Cubic K3AgCl4 from first principles

K3AgCl4 was derived from AgCl (Fm-3m) by replacing 75% of the Ag by K in an ordered pattern.

The geometry is from PBEsol (VASP, 450 eV cutoff) under symmetry constraints. Single-point runs followed with r2SCAN (VASP). Values from the machine-learned potential PET-OMAD-S and PBE (Quantum ESPRESSO) follow a separate relaxation.

Computing times, on virtual CPUs of a shared server
Method | k-points | One run
PBEsol (VASP) | 5×5×5 | not given
PBE (Quantum ESPRESSO) | 5×5×5 | 4.4 min on 2 CPUs
r2SCAN (VASP) | 5×5×5 | not given
PET-OMAD-S | n/a | under 1 s on 1 CPU
One run is the wall time to compute the 8-atom cell from scratch, at fixed geometry with those k-points, plus any analysis of its bands, orbitals and charges, which differs between methods.

A machine-learned potential finds that this structure, once disturbed, distorts and gains at least 52 meV per atom.

Property | PBEsol | PET-OMAD-S | r2SCAN | PBE
Band gap (eV) | 1.75 | n/a | 2.44 | 1.94
Formation energy (eV/atom) | −1.526 | −1.532 | n/a | −1.564
Volume per atom (Å³) | 27.30 | 27.21 | n/a | 29.20
Bulk modulus (GPa) | 24 | 27 | n/a | 21
Harmonic-mean electron mass (m_e) | 0.367 | n/a | n/a | 0.395
Mean electronic permittivity | 3.05 | n/a | n/a | n/a
Shear modulus (GPa) | 11 | 11 | n/a | 10

In PBEsol the gap is indirect; the valence edge is mainly Ag d and Cl p; the conduction edge is mainly Ag s.

At 0 K, PBEsol finds it unstable, with imaginary vibration at the zone centre (down to 96i cm⁻¹).

data_K3AgCl4
_symmetry_space_group_name_H-M 'Pm-3m'
_symmetry_Int_Tables_number 221
_cell_length_a 6.022
_cell_length_b 6.022
_cell_length_c 6.022
_cell_angle_alpha 90
_cell_angle_beta 90
_cell_angle_gamma 90
loop_
_atom_site_label
_atom_site_fract_x
_atom_site_fract_y
_atom_site_fract_z
Cl1 0 0.5 0.5
Cl2 0 0 0
K1 0 0 0.5
Ag1 0.5 0.5 0.5

K has 6 Cl at 3.01 Å; Ag has 6 Cl at 3.01 Å.